Relaxed structures: BaSiF6

Films of BaSiF6 were cut with (001) or (110) faces. Each has the bulk's composition, and bare surfaces. Indices refer to the conventional cell of the ordered crystal (Fm-3m). The in-plane lattice was held at the bulk's, and all atoms relaxed.

BaSiF6 (Fm-3m), relaxed in r2SCAN+D4+SOC (our DFT code):
{"group": "Fm-3m", "cell": {"a": 8.55}, "sites": [["Ba", "4a", 0, 0, 0], ["F", "24e", 0, 0, 0.302], ["Si", "4b", 0, 0, 0.5]]}

BaSiF6 (Fm-3m), relaxed in optB88-vdW (CP2K):
{"group": "Fm-3m", "cell": {"a": 8.659}, "sites": [["Ba", "4a", 0, 0, 0], ["F", "24e", 0, 0, 0.3022], ["Si", "4b", 0, 0, 0.5]]}

The (001) surface of BaSiF6 (Fm-3m), 12.8 Å film, relaxed in HSE06 (our DFT code):
24
Lattice="6.0589 0 0 0 6.0589 0 0 0 24.9325" pbc="T T F"
F 0 0 6.538
Si 0 0 8.169
F 1.21 1.21 8.22
F 4.849 1.21 8.22
Ba 3.029 3.029 8.248
F 1.21 4.849 8.22
F 4.849 4.849 8.22
F 0 0 9.878
F 3.029 3.029 10.77
Ba 0 0 12.466
F 1.836 1.836 12.466
F 4.223 1.836 12.466
Si 3.029 3.029 12.466
F 1.836 4.223 12.466
F 4.223 4.223 12.466
F 3.029 3.029 14.162
F 0 0 15.055
F 1.21 1.21 16.713
F 4.849 1.21 16.713
Ba 3.029 3.029 16.685
F 1.21 4.849 16.713
F 4.849 4.849 16.713
Si 0 0 16.764
F 0 0 18.395

The (001) surface of BaSiF6 (Fm-3m), 12.8 Å film, relaxed in PBEsol (our DFT code):
24
Lattice="6.0314 0 0 0 6.0314 0 0 0 24.9325" pbc="T T F"
F 0 0 6.551
Si 0 0 8.188
F 1.218 1.218 8.243
F 4.814 1.218 8.243
F 1.218 4.814 8.243
F 4.814 4.814 8.243
Ba 3.016 3.016 8.268
F 0 0 9.907
F 3.016 3.016 10.761
Ba 0 0 12.466
F 1.816 1.816 12.466
F 4.216 1.816 12.466
Si 3.016 3.016 12.466
F 1.816 4.216 12.466
F 4.216 4.216 12.466
F 3.016 3.016 14.172
F 0 0 15.025
Si 0 0 16.744
F 1.218 1.218 16.69
F 4.814 1.218 16.69
Ba 3.016 3.016 16.665
F 1.218 4.814 16.69
F 4.814 4.814 16.69
F 0 0 18.382

The (001) surface of BaSiF6 (Fm-3m), 12.8 Å film, relaxed in r2SCAN (our DFT code):
24
Lattice="6.0572 0 0 0 6.0572 0 0 0 24.9325" pbc="T T F"
F 0 0 6.541
Si 0 0 8.175
F 1.211 1.211 8.226
F 4.846 1.211 8.226
Ba 3.029 3.029 8.244
F 1.211 4.846 8.226
F 4.846 4.846 8.226
F 0 0 9.885
F 3.029 3.029 10.768
Ba 0 0 12.466
F 1.834 1.834 12.466
F 4.223 1.834 12.466
Si 3.029 3.029 12.466
F 1.834 4.223 12.466
F 4.223 4.223 12.466
F 3.029 3.029 14.165
F 0 0 15.048
F 1.211 1.211 16.706
F 4.846 1.211 16.706
Ba 3.029 3.029 16.689
F 1.211 4.846 16.706
F 4.846 4.846 16.706
Si 0 0 16.758
F 0 0 18.391

The (001) surface of BaSiF6 (Fm-3m), 12.8 Å film, relaxed in r2SCAN+D4+SOC (our DFT code):
24
Lattice="6.0456 0 0 0 6.0456 0 0 0 24.9325" pbc="T T F"
F 0 0 6.552
Si 0 0 8.186
F 1.21 1.21 8.237
F 4.836 1.21 8.237
Ba 3.023 3.023 8.247
F 1.21 4.836 8.237
F 4.836 4.836 8.237
F 0 0 9.894
F 3.023 3.023 10.768
Ba 0 0 12.466
F 1.829 1.829 12.466
F 4.217 1.829 12.466
Si 3.023 3.023 12.466
F 1.829 4.217 12.466
F 4.217 4.217 12.466
F 3.023 3.023 14.164
F 0 0 15.039
Si 0 0 16.747
F 1.21 1.21 16.695
F 4.836 1.21 16.695
Ba 3.023 3.023 16.685
F 1.21 4.836 16.695
F 4.836 4.836 16.695
F 0 0 18.38

The (001) surface of BaSiF6 (Fm-3m), 12.8 Å film, relaxed in optB88-vdW (CP2K):
24
Lattice="6.1226 0 0 0 6.1226 0 0 0 24.9325" pbc="T T F"
F 0 0 6.535
Si 0 0 8.185
F 1.223 1.223 8.246
F 4.899 1.223 8.246
Ba 3.061 3.061 8.211
F 1.223 4.899 8.246
F 4.899 4.899 8.246
F 0 0 9.908
F 3.061 3.061 10.752
Ba 0 0 12.466
F 1.854 1.854 12.466
F 4.269 1.854 12.466
Si 3.061 3.061 12.466
F 1.854 4.269 12.466
F 4.269 4.269 12.466
F 3.061 3.061 14.181
F 0 0 15.025
Si 0 0 16.747
F 1.223 1.223 16.686
F 4.899 1.223 16.686
Ba 3.061 3.061 16.722
F 1.223 4.899 16.686
F 4.899 4.899 16.686
F 0 0 18.397

The (110) surface of BaSiF6 (Fm-3m), 12.1 Å film, relaxed in r2SCAN+D4+SOC (our DFT code):
32
Lattice="6.0456 0 0 0 8.5497 0 0 0 24.4533" pbc="T T F"
F 1.82 0 6.547
F 4.225 0 6.547
Si 3.023 0 7.644
F 3.023 1.758 7.733
F 3.023 6.792 7.733
Ba 3.023 4.275 7.866
F 1.858 0 8.917
F 4.188 0 8.917
F 1.189 4.275 9.535
F 4.857 4.275 9.535
Ba 0 0 10.6
F 0 2.594 10.742
F 0 5.956 10.742
Si 0 4.275 10.777
F 1.21 4.275 11.938
F 4.836 4.275 11.938
F 1.813 0 12.515
F 4.232 0 12.515
Si 3.023 0 13.676
F 3.023 1.681 13.712
F 3.023 6.869 13.712
Ba 3.023 4.275 13.853
F 1.834 0 14.918
F 4.212 0 14.918
F 1.165 4.275 15.536
F 4.88 4.275 15.536
Ba 0 0 16.587
F 0 2.517 16.72
F 0 6.033 16.72
Si 0 4.275 16.809
F 1.203 4.275 17.907
F 4.843 4.275 17.907

The (110) surface of BaSiF6 (Fm-3m), 12.1 Å film, relaxed in optB88-vdW (CP2K):
32
Lattice="6.1226 0 0 0 8.6587 0 0 0 24.4533" pbc="T T F"
F 1.846 0 6.442
F 4.276 0 6.442
Si 3.061 0 7.548
F 3.061 1.779 7.652
F 3.061 6.88 7.652
Ba 3.061 4.329 7.813
F 1.88 0 8.84
F 4.242 0 8.84
F 1.2 4.329 9.52
F 4.922 4.329 9.52
Ba 0 0 10.56
F 0 2.629 10.744
F 0 6.029 10.744
Si 0 4.329 10.783
F 1.221 4.329 11.959
F 4.901 4.329 11.959
F 1.84 0 12.495
F 4.282 0 12.495
Si 3.061 0 13.671
F 3.061 1.7 13.71
F 3.061 6.959 13.71
Ba 3.061 4.329 13.894
F 1.861 0 14.933
F 4.261 0 14.933
F 1.181 4.329 15.613
F 4.941 4.329 15.613
Ba 0 0 16.641
F 0 2.551 16.801
F 0 6.108 16.801
Si 0 4.329 16.905
F 1.215 4.329 18.011
F 4.908 4.329 18.011
